Orthorhombic AgCu3Al4 from first principles

This crystal was modelled from RuCu3Al4 (Cmmm; itself made from AlCu by substitution) by replacing Ru by Ag.

r2SCAN: meta-GGA DFT (our DFT code), gave the structure
HSE06: hybrid DFT (our DFT code), relaxed for itself
PBEsol: plane-wave DFT (our DFT code), relaxed for itself
HSE12s+SOC: hybrid DFT (our DFT code), relaxed for itself

Computing times, on virtual CPUs of a shared AMD EPYC server
Method | k-points | One run
r2SCAN (our DFT code) | 8×8×13 | 79 s on 1 CPU
r2SCAN (VASP) | 8×8×13 | not given
PBEsol (our DFT code) | 8×8×13 | 59 s on 1 CPU
r2SCAN+SOC (our DFT code) | 8×8×13 | 76 s on 2 CPUs
HSE06 (our DFT code) | 7×7×11 | 43 s on 8 CPUs
HSE12s+SOC (our DFT code) | 7×7×11 | 2.8 min on 16 CPUs
One run is the wall time to compute the 8-atom cell from scratch, at fixed geometry with those k-points, plus any analysis of its bands, orbitals and charges, which differs between methods.

The cell's proportions changed by 27% as it relaxed. HSE06 tends to make a metal's bands too wide and its moments too large, so a GGA is often nearer to measurement. HSE12s+SOC tends to make a metal's bands too wide and its moments too large, so a GGA is often nearer to measurement. HSE12s is a refit of the screened hybrid HSE06, with more exact exchange of half the range. The density of states is a broadened average over interpolated bands, and can be 20% or more from the value at the Fermi level itself.

data_AgCu3Al4
_symmetry_space_group_name_H-M 'Cmmm'
_symmetry_Int_Tables_number 65
_cell_length_a 6.654
_cell_length_b 12.182
_cell_length_c 2.746
_cell_angle_alpha 90
_cell_angle_beta 90
_cell_angle_gamma 90
loop_
_atom_site_label
_atom_site_fract_x
_atom_site_fract_y
_atom_site_fract_z
Al1 0.2194 0.1325 0
Cu1 0 0.27 0.5
Cu2 0 0 0.5
Ag1 0 0.5 0.5

Formation energy (eV/atom): r2SCAN gives −0.108, HSE06 gives −0.107, PBEsol gives −0.123
Volume per atom (Å³): r2SCAN gives 13.91, HSE06 gives 14.36, PBEsol gives 13.83, HSE12s+SOC gives 14.46
Bulk modulus (GPa): PBEsol gives 116
Density of states at E_F (states/eV per atom): r2SCAN gives 0.23, HSE06 gives 0.21, PBEsol gives 0.27, HSE12s+SOC gives 0.22
Highest phonon at Γ (cm⁻¹): HSE06 gives 292, PBEsol gives 309

It has no band gap in r2SCAN. It has none in HSE06 or HSE12s+SOC either.

At 0 K, PBEsol finds an imaginary vibration in a supercell of 128 atoms, which may only come from too few k-points, though HSE06 finds no imaginary vibration at the zone centre.